Relaxed structures: Pb2HgS3

Films of Pb2HgS3 with (100) faces were cut to different thicknesses. Each has the bulk's composition, and bare surfaces. Indices refer to the conventional cell of the ordered crystal (C2/m). The in-plane lattice was held at the bulk's, and all atoms relaxed.

Pb2HgS3 (C2/m), relaxed in r2SCAN+SOC:
{"group": "C2/m", "cell": {"a": 12.474, "b": 6.042, "c": 4.234, "beta": 103.82}, "sites": [["Hg", "2d", 0, 0.5, 0.5], ["Pb", "4i", 0.1646, 0, 0.1767], ["S", "2c", 0, 0, 0.5], ["S", "4i", 0.1549, 0.5, 0.2447]]}

The (100) surface of Pb2HgS3 (C2/m), 6.0 Å film, relaxed in HSE06:
6
Lattice="6.0513 0 0 0 4.2461 0 0 0 16.9884" pbc="T T F"
S 0 1.997 6.632
Pb 3.026 2.485 6.615
Hg 0 0.492 8.494
S 3.026 0.492 8.494
Pb 3.026 2.746 10.374
S 0 3.234 10.357

The (100) surface of Pb2HgS3 (C2/m), 6.0 Å film, relaxed in PBEsol:
6
Lattice="5.9235 0 0 0 4.1219 0 0 0 16.9884" pbc="T T F"
Pb 2.962 2.47 6.603
S 0 2.024 6.662
Hg 0 0.478 8.494
S 2.962 0.478 8.494
S 0 3.054 10.326
Pb 2.962 2.608 10.385

The (100) surface of Pb2HgS3 (C2/m), 6.0 Å film, relaxed in r2SCAN:
6
Lattice="6.038 0 0 0 4.2188 0 0 0 16.9884" pbc="T T F"
S 0 2.001 6.63
Pb 3.019 2.492 6.604
Hg 0 0.489 8.494
S 3.019 0.489 8.494
Pb 3.019 2.705 10.384
S 0 3.196 10.358

The (100) surface of Pb2HgS3 (C2/m), 6.0 Å film, relaxed in r2SCAN+SOC:
6
Lattice="6.0459 0 0 0 4.2335 0 0 0 16.9884" pbc="T T F"
Pb 3.023 2.492 6.615
S 0 2.006 6.651
Hg 0 0.491 8.494
S 3.023 0.491 8.494
S 0 3.21 10.337
Pb 3.023 2.724 10.374

The (100) surface of Pb2HgS3 (C2/m), 12.0 Å film, relaxed in HSE06:
12
Lattice="6.0513 0 0 0 4.2461 0 0 0 23.0004" pbc="T T F"
Pb 3.026 2.143 6.442
S 0 1.935 6.784
S 3.026 0.033 8.125
Hg 0 4.139 8.156
Pb 3.026 2.767 10.56
S 0 3.149 10.556
S 3.026 0.451 12.445
Pb 0 0.833 12.44
Hg 3.026 3.708 14.844
S 0 3.567 14.876
S 3.026 1.665 16.216
Pb 0 1.457 16.558

The (100) surface of Pb2HgS3 (C2/m), 12.0 Å film, relaxed in PBEsol:
12
Lattice="5.9235 0 0 0 4.1219 0 0 0 23.0004" pbc="T T F"
Pb 2.962 2.305 6.496
S 0 2.015 6.784
Hg 0 0.045 8.245
S 2.962 0.267 8.251
Pb 2.962 2.644 10.531
S 0 3.023 10.542
S 2.962 0.472 12.459
Pb 0 0.852 12.47
S 0 3.228 14.749
Hg 2.962 3.45 14.756
S 2.962 1.48 16.216
Pb 0 1.19 16.505

The (100) surface of Pb2HgS3 (C2/m), 12.0 Å film, relaxed in r2SCAN:
12
Lattice="6.038 0 0 0 4.2188 0 0 0 23.0004" pbc="T T F"
Pb 3.019 2.244 6.453
S 0 2.018 6.785
Hg 0 0.016 8.211
S 3.019 0.148 8.168
Pb 3.019 2.738 10.537
S 0 3.12 10.55
S 3.019 0.457 12.45
Pb 0 0.839 12.463
S 0 3.43 14.833
Hg 3.019 3.562 14.789
S 3.019 1.559 16.216
Pb 0 1.333 16.547

The (100) surface of Pb2HgS3 (C2/m), 12.0 Å film, relaxed in r2SCAN+SOC:
12
Lattice="6.0459 0 0 0 4.2335 0 0 0 23.0004" pbc="T T F"
Pb 3.023 2.219 6.461
S 0 2.018 6.829
Hg 0 0.005 8.218
S 3.023 0.106 8.158
Pb 3.023 2.76 10.542
S 0 3.152 10.557
S 3.023 0.438 12.443
Pb 0 0.83 12.458
S 0 3.483 14.842
Hg 3.023 3.585 14.782
S 3.023 1.572 16.171
Pb 0 1.37 16.539

The (100) surface of Pb2HgS3 (C2/m), 18.0 Å film, relaxed in HSE06:
18
Lattice="6.0513 0 0 0 4.2461 0 0 0 29.0124" pbc="T T F"
Pb 3.026 2.114 6.483
S 0 1.865 6.701
Hg 0 4.172 8.179
S 3.026 4.243 8.193
S 0 3.022 10.411
Pb 3.026 2.715 10.494
Pb 0 0.718 12.462
S 3.026 0.33 12.551
S 0 3.108 14.506
Hg 3.026 3.108 14.506
S 3.026 1.64 16.462
Pb 0 1.252 16.55
Pb 3.026 3.501 18.518
S 0 3.194 18.601
Hg 0 2.044 20.834
S 3.026 1.973 20.819
S 0 0.105 22.312
Pb 3.026 4.102 22.53

The (100) surface of Pb2HgS3 (C2/m), 18.0 Å film, relaxed in PBEsol:
18
Lattice="5.9235 0 0 0 4.1219 0 0 0 29.0124" pbc="T T F"
Pb 2.962 2.37 6.569
S 0 2.021 6.722
Hg 0 0.121 8.257
S 2.962 0.334 8.354
S 0 2.942 10.407
Pb 2.962 2.684 10.522
Pb 0 0.798 12.469
S 2.962 0.481 12.599
S 0 3.017 14.506
Hg 2.962 3.017 14.506
S 2.962 1.431 16.413
Pb 0 1.114 16.543
Pb 2.962 3.35 18.49
S 0 3.092 18.605
S 2.962 1.579 20.659
Hg 0 1.792 20.755
S 0 4.013 22.29
Pb 2.962 3.664 22.443

The (100) surface of Pb2HgS3 (C2/m), 18.0 Å film, relaxed in r2SCAN:
18
Lattice="6.038 0 0 0 4.2188 0 0 0 29.0124" pbc="T T F"
Pb 3.019 2.23 6.487
S 0 1.943 6.683
Hg 0 0.056 8.221
S 3.019 0.129 8.233
S 0 3.012 10.391
Pb 3.019 2.716 10.48
Pb 0 0.75 12.462
S 3.019 0.376 12.559
S 0 3.088 14.506
Hg 3.019 3.088 14.506
S 3.019 1.582 16.453
Pb 0 1.207 16.551
Pb 3.019 3.46 18.533
S 0 3.164 18.621
S 3.019 1.828 20.78
Hg 0 1.901 20.791
S 0 0.014 22.329
Pb 3.019 3.946 22.525

The (100) surface of Pb2HgS3 (C2/m), 18.0 Å film, relaxed in r2SCAN+SOC:
18
Lattice="6.0459 0 0 0 4.2335 0 0 0 29.0124" pbc="T T F"
Pb 3.023 2.199 6.511
S 0 1.931 6.727
S 3.023 0.079 8.241
Hg 0 0.054 8.25
S 0 3.03 10.401
Pb 3.023 2.734 10.497
Pb 0 0.722 12.469
S 3.023 0.351 12.571
S 0 3.099 14.506
Hg 3.023 3.099 14.506
S 3.023 1.613 16.441
Pb 0 1.242 16.543
Pb 3.023 3.464 18.516
S 0 3.168 18.612
Hg 0 1.91 20.762
S 3.023 1.885 20.772
S 0 0.033 22.285
Pb 3.023 3.998 22.501
